ScInGa2O6 (R3)

The starting structure is that of In2O3 (R-3c), with 1/2 of the In replaced by Ga and 1/4 of the In replaced by Sc in one ordered arrangement.

Method
PBE: plane-wave DFT (VASP), gave the structure
HSE03: hybrid DFT (VASP), at the PBE geometry
MACE-MPA-0: machine-learned potential, relaxed for itself
r2SCAN: meta-GGA DFT (GPAW), at the PBE geometry

Computing times, on virtual CPUs of a shared server
Method | k-points | One run
PBE (VASP) | 6×6×6 | not given
r2SCAN (GPAW) | 6×6×6 | 17 min on 2 CPUs
HSE03 (VASP) | 3×3×3 | not given
MACE-MPA-0 | n/a | under 1 s on 1 CPU
One run is the wall time to compute the 10-atom cell from scratch, at fixed geometry with those k-points, plus any analysis of its bands, orbitals and charges, which differs between methods.

The HSE03 k-mesh misses a band edge, which was reached by a step of 0.09 eV along the PBE bands.

Structure
The crystal is trigonal (R3). Its primitive cell in POSCAR format:
ScInGa2O6
1.0
2.6384 1.5233 4.7038
-2.6384 1.5233 4.7038
0 -3.0465 4.7038
O Sc Ga In
6 1 2 1
Direct
0.0733 0.7478 0.4341
0.7478 0.4341 0.0733
0.4341 0.0733 0.7478
0.9734 0.2349 0.5425
0.5425 0.9734 0.2349
0.2349 0.5425 0.9734
0.8543 0.8543 0.8543
0.3547 0.3547 0.3547
0.1445 0.1445 0.1445
0.6404 0.6404 0.6404

Sc has 6 O at 2.05 to 2.22 Å; In has 6 O at 2.12 to 2.31 Å; Ga has 6 O at 2.00 to 2.12 Å.

Properties
Property | Method and value
Band gap (eV) | PBE gives 2.56, HSE03 gives 3.90, r2SCAN gives 3.15
Formation energy (eV/atom) | PBE gives −2.136, MACE-MPA-0 gives −2.298
Volume per atom (Å³) | PBE gives 11.34, MACE-MPA-0 gives 11.27
Bulk modulus (GPa) | MACE-MPA-0 gives 177
Harmonic-mean electron mass (m_e) | PBE gives 0.292

In PBE the gap is indirect; the valence edge is mainly O p.

Stability
At 0 K, MACE-MPA-0 finds no imaginary vibration in a supercell of 80 atoms.